MoPd3Se8 (R-3)

This crystal was modelled from PdSe2 (Pa-3) by replacing 25% of the Pd by Mo in an ordered pattern.

How was it computed?
r2SCAN: meta-GGA DFT (our DFT code), gave the structure
HSE06: hybrid DFT (our DFT code), relaxed for itself
PBEsol: plane-wave DFT (our DFT code), relaxed for itself
SevenNet-l3i5: machine-learned potential, relaxed for itself

Computing times, on virtual CPUs of a shared AMD EPYC server
Method | k-points | One run
r2SCAN (our DFT code) | 5×5×5 | 55 s on 1 CPU
r2SCAN (VASP) | 5×5×5 | not given
PBEsol (our DFT code) | 5×5×5 | 48 s on 1 CPU
HSE06 (our DFT code) | 5×5×5 | 49 s on 8 CPUs
SevenNet-l3i5 | n/a | under 1 s on 1 CPU
One run is the wall time to compute the 12-atom cell from scratch, at fixed geometry with those k-points, plus any analysis of its bands, orbitals and charges, which differs between methods.

HSE06 tends to make a metal's bands too wide and its moments too large, so a GGA is often nearer to measurement. The density of states is a broadened average over interpolated bands, and can be 20% or more from the value at the Fermi level itself. A review of the runs doubts the density of states, volume per atom and formation energy from r2SCAN (our DFT code) and HSE06 (our DFT code), as a missing or small moment may come from starting with too little spin, or none.

What does the calculation predict?
Property | Method and value
Formation energy (eV/atom) | r2SCAN gives −0.312, HSE06 gives −0.291, PBEsol gives −0.325, SevenNet-l3i5 gives −0.261
Volume per atom (Å³) | r2SCAN gives 19.85, HSE06 gives 19.52, PBEsol gives 19.13, SevenNet-l3i5 gives 20.35
Bulk modulus (GPa) | SevenNet-l3i5 gives 87
Density of states within 0.4 eV of E_F (states/eV per atom) | r2SCAN gives 0.58, HSE06 gives 0.49, PBEsol gives 0.58

It has no band gap in r2SCAN, and the states at the Fermi level are mainly Se p and Pd d. It has none in HSE06 either.

What is known of its stability?
At 0 K, SevenNet-l3i5 finds no imaginary vibration at the zone centre.

Where are the atoms?
data_MoPd3Se8
_symmetry_space_group_name_H-M 'R-3'
_symmetry_Int_Tables_number 148
_cell_length_a 8.792
_cell_length_b 8.792
_cell_length_c 10.677
_cell_angle_alpha 90
_cell_angle_beta 90
_cell_angle_gamma 120
loop_
_atom_site_label
_atom_site_fract_x
_atom_site_fract_y
_atom_site_fract_z
Se1 0 0 0.3888
Se2 0.2471 0.2354 0.1249
Mo1 0 0 0
Pd1 0 0.5 0